Relaxed structures: Ru2Al3

In Ru2Al3, one Ru atom in 10 was replaced by Ti, Mo or In. All runs used one cell of 25 atoms, in which the atoms and the lattice relaxed.

Ti substituting for Ru in Ru2Al3 (I4/mmm), 1 in 10, relaxed in r2SCAN:
{"group": "I4", "cell": {"a": 6.892, "c": 14.495}, "sites": [["Al", "2a", 0, 0, 0.0073], ["Al", "2a", 0, 0, 0.199], ["Al", "2a", 0, 0, 0.3874], ["Al", "8c", 0.0995, 0.7045, 0.5075], ["Al", "8c", 0.1013, 0.6935, 0.8976], ["Al", "8c", 0.1097, 0.6745, 0.6971], ["Ru", "2a", 0, 0, 0.6123], ["Ru", "8c", 0.104, 0.6996, 0.0932], ["Ru", "8c", 0.1102, 0.6964, 0.3062], ["Ti", "2a", 0, 0, 0.7874]]}

Ti substituting for Ru in Ru2Al3 (I4/mmm), 1 in 10, relaxed in PBEsol:
{"group": "I4", "cell": {"a": 6.883, "c": 14.471}, "sites": [["Al", "2a", 0, 0, 0.0077], ["Al", "2a", 0, 0, 0.1989], ["Al", "2a", 0, 0, 0.3868], ["Al", "8c", 0.0993, 0.704, 0.5075], ["Al", "8c", 0.1012, 0.6948, 0.8973], ["Al", "8c", 0.1097, 0.6748, 0.6974], ["Ru", "2a", 0, 0, 0.6135], ["Ru", "8c", 0.1044, 0.6994, 0.0934], ["Ru", "8c", 0.1098, 0.6964, 0.306], ["Ti", "2a", 0, 0, 0.7866]]}

Mo substituting for Ru in Ru2Al3 (I4/mmm), 1 in 10, relaxed in r2SCAN:
{"group": "I4", "cell": {"a": 6.918, "c": 14.343}, "sites": [["Al", "2a", 0, 0, 0.0087], ["Al", "2a", 0, 0, 0.2011], ["Al", "2a", 0, 0, 0.3917], ["Al", "8c", 0.0986, 0.7011, 0.5059], ["Al", "8c", 0.0992, 0.7001, 0.8947], ["Al", "8c", 0.1099, 0.6738, 0.6998], ["Mo", "2a", 0, 0, 0.7818], ["Ru", "2a", 0, 0, 0.6083], ["Ru", "8c", 0.1037, 0.7001, 0.0932], ["Ru", "8c", 0.104, 0.7003, 0.3085]]}

Mo substituting for Ru in Ru2Al3 (I4/mmm), 1 in 10, relaxed in PBEsol:
{"group": "I4", "cell": {"a": 6.903, "c": 14.337}, "sites": [["Al", "2a", 0, 0, 0.0088], ["Al", "2a", 0, 0, 0.2009], ["Al", "2a", 0, 0, 0.3912], ["Al", "8c", 0.0985, 0.7014, 0.506], ["Al", "8c", 0.0992, 0.7001, 0.8947], ["Al", "8c", 0.1096, 0.6748, 0.6997], ["Mo", "2a", 0, 0, 0.7825], ["Ru", "2a", 0, 0, 0.6087], ["Ru", "8c", 0.1038, 0.7, 0.0934], ["Ru", "8c", 0.1044, 0.7001, 0.3081]]}

In substituting for Ru in Ru2Al3 (I4/mmm), 1 in 10, relaxed in r2SCAN:
{"group": "I4", "cell": {"a": 6.941, "c": 14.456}, "sites": [["Al", "2a", 0, 0, 0.0104], ["Al", "2a", 0, 0, 0.1992], ["Al", "2a", 0, 0, 0.3916], ["Al", "8c", 0.1039, 0.7047, 0.5073], ["Al", "8c", 0.1049, 0.6813, 0.8996], ["Al", "8c", 0.1085, 0.6774, 0.6949], ["In", "2a", 0, 0, 0.7997], ["Ru", "2a", 0, 0, 0.6002], ["Ru", "8c", 0.1025, 0.6992, 0.0928], ["Ru", "8c", 0.1067, 0.6982, 0.3051]]}

In substituting for Ru in Ru2Al3 (I4/mmm), 1 in 10, relaxed in PBEsol:
{"group": "I4", "cell": {"a": 6.936, "c": 14.416}, "sites": [["Al", "2a", 0, 0, 0.0105], ["Al", "2a", 0, 0, 0.1992], ["Al", "2a", 0, 0, 0.3912], ["Al", "8c", 0.1038, 0.7046, 0.5073], ["Al", "8c", 0.105, 0.6814, 0.8995], ["Al", "8c", 0.1083, 0.6781, 0.695], ["In", "2a", 0, 0, 0.7998], ["Ru", "2a", 0, 0, 0.6007], ["Ru", "8c", 0.1026, 0.6991, 0.0931], ["Ru", "8c", 0.1067, 0.6981, 0.3048]]}
